Relaxed structures: CuBr2

The amount of Al in strained CuBr2 was varied, by putting it in place of one Cu atom in cells of 36, 18 and 12 atoms. In each cell the atoms and the lattice normal to the strained plane relaxed.

CuBr2 (C2/m), under -0.8% of biaxial strain in the (001) plane, relaxed in PBE+D3(BJ) (VASP):
{"group": "C2/m", "cell": {"a": 7.104, "b": 3.452, "c": 6.759, "beta": 118.66}, "sites": [["Br", "4i", 0.0015, 0.5, 0.2507], ["Cu", "2a", 0, 0, 0]]}

Al substituting for Cu in CuBr2 (C2/m), under -0.8% of biaxial strain in the (001) plane, 8.33% Al, relaxed in PBE+D3(BJ) (VASP):
{"group": "C2/m", "cell": {"a": 18.428, "b": 10.357, "c": 11.958, "beta": 129.58}, "sites": [["Al", "2a", 0, 0, 0], ["Br", "4i", 0.06, 0, 0.4372], ["Br", "4i", 0.0611, 0.5, 0.9352], ["Br", "4i", 0.1671, 0, 0.2793], ["Br", "4i", 0.1902, 0.5, 0.8133], ["Br", "8j", 0.0578, 0.1655, 0.9308], ["Br", "8j", 0.0634, 0.334, 0.4406], ["Br", "8j", 0.1889, 0.3341, 0.3141], ["Br", "8j", 0.1907, 0.166, 0.8138], ["Cu", "2d", 0, 0.5, 0.5], ["Cu", "4g", 0, 0.3357, 0], ["Cu", "4h", 0, 0.168, 0.5], ["Cu", "4i", 0.2488, 0.5, 0.2488], ["Cu", "8j", 0.25, 0.167, 0.2507]]}

Al substituting for Cu in CuBr2 (C2/m), under -0.8% of biaxial strain in the (001) plane, 16.7% Al, relaxed in PBE+D3(BJ) (VASP):
18
Lattice="5.1711 0.1122 -6.0109 -5.1854 0.1125 -6.0235 3.4519 7.0999 0.2605" pbc="T T T"
Br 3.456 4.925 -10.49
Br 1.73 2.843 -7.394
Br -1.736 2.874 -7.362
Br -0.022 6.444 -7.301
Br 3.456 6.351 -7.266
Br 6.909 6.41 -7.289
Cu 1.696 0.161 -6.035
Cu -0.007 3.648 -5.873
Cu 3.445 3.676 -5.901
Cu 1.742 7.164 -5.738
Br -3.471 0.915 -4.485
Br 3.459 0.88 -4.473
Br -0.018 0.974 -4.508
Br 1.708 4.481 -4.38
Br 5.173 4.451 -4.412
Br -0.018 2.4 -1.284
Al 0 0 0
Cu 1.726 3.55 0.13

Al substituting for Cu in CuBr2 (C2/m), under -0.8% of biaxial strain in the (001) plane, 25% Al, relaxed in PBE+D3(BJ) (VASP):
{"group": "C2/m", "cell": {"a": 13.84, "b": 6.904, "c": 7.109, "beta": 118.65}, "sites": [["Al", "2a", 0, 0, 0], ["Br", "4i", 0.1071, 0, 0.7664], ["Br", "4i", 0.1207, 0.5, 0.7448], ["Br", "8j", 0.126, 0.2461, 0.2363], ["Cu", "2b", 0, 0.5, 0], ["Cu", "4h", 0, 0.2555, 0.5]]}
